Magnetic moments of CsGdCdTe3 (Cmcm)

The starting structure is Materials Project mp-1104011.

Method
VASP relaxed the atoms and the lattice in PBE+U, with PBE PAW potentials (Cd, Te, Cs_sv, Gd), a 520 eV cutoff, Gaussian smearing of 0.05 eV, U = 6 eV on Gd f and 3×3×2 k-points along the computed cell's own vectors. The spins are collinear and spin–orbit coupling is left out, so no moment has an orbital part. An atom's moment is the part within a sphere round it, so the atoms' moments needn't add up to the cell's. In a test, a search of spin orders like the one below ended with antiparallel spins for three in four known antiferromagnets, and with parallel ones for seven in eight ferromagnets.

Computing times, on virtual CPUs of a shared Intel Xeon server
Method | k-points | Work | Runs | Total CPU time
PBE+U (VASP) | 3×3×2 | 1 cell of 24 atoms, relaxed | 8 | 21 h
A total includes any relaxation, mostly from another method's geometry, and further runs for band edges, spin states, other properties or references, whose cells and meshes can differ.

The PBE+U formation energy is against the pure elements, each relaxed by the same method. It includes the fitted corrections of Wang et al. (2021) that the Materials Project uses: −0.422 eV for each Te. In a test on known compounds, such values lay typically 0.05 eV per atom from measured enthalpies, and over 0.18 in one case of ten. It doesn't show whether the crystal is stable against other compounds.

Structure
The crystal is orthorhombic (Cmcm). Its 24-atom cell in JSON:
{"lattice_angstrom": [[2.2921, -8.682, 0.0], [9.1682, 0.0, 0.0], [0.0, 0.0, 11.9801]], "species": ["Cd", "Cd", "Cd", "Cd", "Te", "Te", "Te", "Te", "Te", "Te", "Te", "Te", "Te", "Te", "Te", "Te", "Cs", "Cs", "Cs", "Cs", "Gd", "Gd", "Gd", "Gd"], "fractional": [[0.0723, 0.2319, 0.25], [0.9277, 0.2681, 0.75], [0.0723, 0.7319, 0.25], [0.9277, 0.7681, 0.75], [0.2414, 0.1896, 0.0489], [0.7586, 0.3104, 0.9511], [0.2414, 0.1896, 0.4511], [0.7586, 0.3104, 0.5489], [0.8684, 0.0329, 0.25], [0.1316, 0.4671, 0.75], [0.2414, 0.6896, 0.0489], [0.7586, 0.8104, 0.9511], [0.2414, 0.6896, 0.4511], [0.7586, 0.8104, 0.5489], [0.8684, 0.5329, 0.25], [0.1316, 0.9671, 0.75], [0.4981, 0.3755, 0.25], [0.5019, 0.1245, 0.75], [0.4981, 0.8755, 0.25], [0.5019, 0.6245, 0.75], [0.0, 0.0, 0.0], [0.0, 0.0, 0.5], [0.0, 0.5, 0.0], [0.0, 0.5, 0.5]]}

Spin moments in μB, in the same order of atoms:
PBE+U: 0.00 0.00 0.00 0.00 0.00 0.00 0.00 0.00 0.00 0.00 0.00 0.00 0.00 0.00 0.00 0.00 0.00 0.00 0.00 0.00 6.88 −6.88 −6.88 6.88

Results
Net spin moment of the 24-atom cell: PBE+U gives 0.00 μB
Formation energy: PBE+U gives −1.305 eV/atom
Volume: PBE+U gives 39.73 Å³ per atom

In PBE+U the state given has antiparallel spins that cancel, and a gap at the computed k-points. Its spins started with sizes of 7 μB on Gd. The cell was doubled to hold this order. The crystal was first relaxed from a start with parallel spins, and two other patterns of signs were then tried at that geometry. The lower lay 1 meV per atom of Gd below the first state, so it was relaxed in its turn and is the one given. The first had parallel spins, with a net moment of 28.00 μB for this cell. So small a difference leaves the true order open. The relaxation kept the symmetry of the atoms and their starting spins. Any distortions of under 0.02 Å were then averaged out.

Experiment
The measured lattice constant a is 4.5122 Å at 293 K (Liu et al., 2008), while PBE+U gives 4.584 Å. The measured lattice constant b is 16.783 Å at 293 K (Liu et al., 2008), while PBE+U gives 17.364 Å. The measured lattice constant c is 11.818 Å at 293 K (Liu et al., 2008), while PBE+U gives 11.980 Å.